Relaxed structures: LiC

In strained LiC, one C atom in 16 was replaced by B, N or Ga. All runs used one cell of 32 atoms, in which the atoms and the lattice normal to the strained plane relaxed.

N substituting for C in LiC (Immm), under -1.5% of biaxial strain in the (100) plane, 1 in 16, spin-polarized, relaxed in PBE (VASP):
{"group": "Imm2", "cell": {"a": 7.203, "b": 10.572, "c": 9.513}, "sites": [["C", "2a", 0, 0, 0.062], ["C", "2a", 0, 0, 0.4374], ["C", "2a", 0, 0, 0.5701], ["C", "2b", 0, 0.5, 0.065], ["C", "2b", 0, 0.5, 0.4315], ["C", "2b", 0, 0.5, 0.5645], ["C", "2b", 0, 0.5, 0.9328], ["C", "8e", 0.2496, 0.2474, 0.1834], ["C", "8e", 0.25, 0.2514, 0.316], ["Li", "4d", 0, 0.1224, 0.2537], ["Li", "4d", 0, 0.1225, 0.7529], ["Li", "4d", 0, 0.3802, 0.248], ["Li", "4d", 0, 0.3808, 0.7494], ["Li", "8e", 0.2379, 0.3673, 0.499], ["Li", "8e", 0.2497, 0.3694, 0.0003], ["N", "2a", 0, 0, 0.9343]]}

Ga substituting for C in LiC (Immm), under -1.5% of biaxial strain in the (100) plane, 1 in 16, spin-polarized, relaxed in PBE (VASP):
32
Lattice="0 0 7.4774 5.2858 4.7566 3.7387 -5.2858 4.7566 3.7387" pbc="T T T"
C 0.05 0.521 3.736
Li -1.234 2.265 3.736
Li 1.313 2.263 3.736
C 0.049 4.04 3.736
Li -3.943 4.643 5.437
C 2.954 6.462 5.39
Li -1.357 4.769 5.456
C -2.653 6.434 5.548
C -2.628 2.926 5.568
Li 1.446 4.75 5.625
C 2.58 2.935 5.66
Li 4.054 4.446 5.793
Li 1.225 2.379 7.475
Li -1.702 3.282 7.475
C 0.116 4.271 7.475
C 0.051 5.53 7.475
Li -1.25 7.319 7.475
Li 1.25 7.397 7.475
C 0.029 9.066 7.475
Li 4.054 4.446 9.157
C 2.58 2.935 9.29
Li 1.446 4.75 9.325
C -2.628 2.926 9.382
C -2.653 6.434 9.402
Li -3.943 4.643 9.512
Li -1.357 4.769 9.494
C 2.954 6.462 9.559
C 0.074 5.298 11.214
Ga 4.132 5.696 11.214
Li -1.279 7.025 11.214
Li 1.264 7.048 11.214
C 0.098 8.777 11.214
